Relaxed structures: CrN

In CrN, one Cr atom in 16 was replaced by Na, Si or Ta. All runs used one cell of 32 atoms, in which the atoms and the lattice relaxed.

Na substituting for Cr in CrN (Fm-3m), 1 in 16, spin-polarized, not the ground state, relaxed in PBEsol (our DFT code):
{"group": "Im-3m", "cell": {"a": 8.135}, "sites": [["Cr", "6b", 0, 0, 0.5], ["Cr", "24h", 0, 0.2477, 0.2477], ["N", "8c", 0.25, 0.25, 0.25], ["N", "12d", 0, 0.25, 0.5], ["N", "12e", 0, 0, 0.2619], ["Na", "2a", 0, 0, 0]]}

Na substituting for Cr in CrN (Fm-3m), 1 in 16, spin-polarized, not the ground state, relaxed in r2SCAN (VASP) (doubtful):
{"group": "Im-3m", "cell": {"a": 8.384}, "sites": [["Cr", "6b", 0, 0, 0.5], ["Cr", "24h", 0, 0.2479, 0.2479], ["N", "8c", 0.25, 0.25, 0.25], ["N", "12d", 0, 0.25, 0.5], ["N", "12e", 0, 0, 0.2642], ["Na", "2a", 0, 0, 0]]}

Na substituting for Cr in CrN (Fm-3m), 1 in 16, spin-polarized, not the ground state, relaxed in HSE06 (our DFT code) (doubtful):
{"group": "Im-3m", "cell": {"a": 8.36}, "sites": [["Cr", "6b", 0, 0, 0.5], ["Cr", "24h", 0, 0.2481, 0.2481], ["N", "8c", 0.25, 0.25, 0.25], ["N", "12d", 0, 0.25, 0.5], ["N", "12e", 0, 0, 0.2633], ["Na", "2a", 0, 0, 0]]}

Si substituting for Cr in CrN (Fm-3m), 1 in 16, spin-polarized, not the ground state, relaxed in PBEsol (our DFT code):
{"group": "Im-3m", "cell": {"a": 8.108}, "sites": [["Cr", "6b", 0, 0, 0.5], ["Cr", "24h", 0, 0.2559, 0.2559], ["N", "8c", 0.25, 0.25, 0.25], ["N", "12d", 0, 0.25, 0.5], ["N", "12e", 0, 0, 0.2343], ["Si", "2a", 0, 0, 0]]}

Si substituting for Cr in CrN (Fm-3m), 1 in 16, spin-polarized, not the ground state, relaxed in r2SCAN (VASP) (doubtful):
{"group": "Im-3m", "cell": {"a": 8.353}, "sites": [["Cr", "6b", 0, 0, 0.5], ["Cr", "24h", 0, 0.2502, 0.2502], ["N", "8c", 0.25, 0.25, 0.25], ["N", "12d", 0, 0.25, 0.5], ["N", "12e", 0, 0, 0.2345], ["Si", "2a", 0, 0, 0]]}

Si substituting for Cr in CrN (Fm-3m), 1 in 16, spin-polarized, not the ground state, relaxed in HSE06 (our DFT code) (doubtful):
{"group": "Im-3m", "cell": {"a": 8.308}, "sites": [["Cr", "6b", 0, 0, 0.5], ["Cr", "24h", 0, 0.25, 0.25], ["N", "8c", 0.25, 0.25, 0.25], ["N", "12d", 0, 0.25, 0.5], ["N", "12e", 0, 0, 0.2355], ["Si", "2a", 0, 0, 0]]}

Ta substituting for Cr in CrN (Fm-3m), 1 in 16, spin-polarized, not the ground state, relaxed in PBEsol (our DFT code):
{"group": "Im-3m", "cell": {"a": 8.187}, "sites": [["Cr", "6b", 0, 0, 0.5], ["Cr", "24h", 0, 0.2541, 0.2541], ["N", "8c", 0.25, 0.25, 0.25], ["N", "12d", 0, 0.25, 0.5], ["N", "12e", 0, 0, 0.2564], ["Ta", "2a", 0, 0, 0]]}

Ta substituting for Cr in CrN (Fm-3m), 1 in 16, spin-polarized, not the ground state, relaxed in r2SCAN (VASP) (doubtful):
{"group": "Im-3m", "cell": {"a": 8.407}, "sites": [["Cr", "6b", 0, 0, 0.5], ["Cr", "24h", 0, 0.252, 0.252], ["N", "8c", 0.25, 0.25, 0.25], ["N", "12d", 0, 0.25, 0.5], ["N", "12e", 0, 0, 0.2517], ["Ta", "2a", 0, 0, 0]]}

Ta substituting for Cr in CrN (Fm-3m), 1 in 16, spin-polarized, not the ground state, relaxed in HSE06 (our DFT code) (doubtful):
{"group": "Im-3m", "cell": {"a": 8.363}, "sites": [["Cr", "6b", 0, 0, 0.5], ["Cr", "24h", 0, 0.2518, 0.2518], ["N", "8c", 0.25, 0.25, 0.25], ["N", "12d", 0, 0.25, 0.5], ["N", "12e", 0, 0, 0.2523], ["Ta", "2a", 0, 0, 0]]}
